Relaxed structures: CoSe

In CoSe at 3 GPa, every Co atom was replaced by Fe or Ni. Each began in the structure of CoSe, and the atoms and the lattice relaxed at 3 GPa within its symmetry.

FeSe (P63/mmc), at 3 GPa, spin-polarized, relaxed in PBEsol (VASP):
{"group": "P6_3/mmc", "cell": {"a": 3.671, "c": 4.857}, "sites": [["Fe", "2a", 0, 0, 0], ["Se", "2c", "1/3", "2/3", 0.25]]}

NiSe (P63/mmc), at 3 GPa, relaxed in PBEsol (VASP):
{"group": "P6_3/mmc", "cell": {"a": 3.628, "c": 5.063}, "sites": [["Ni", "2a", 0, 0, 0], ["Se", "2c", "1/3", "2/3", 0.25]]}
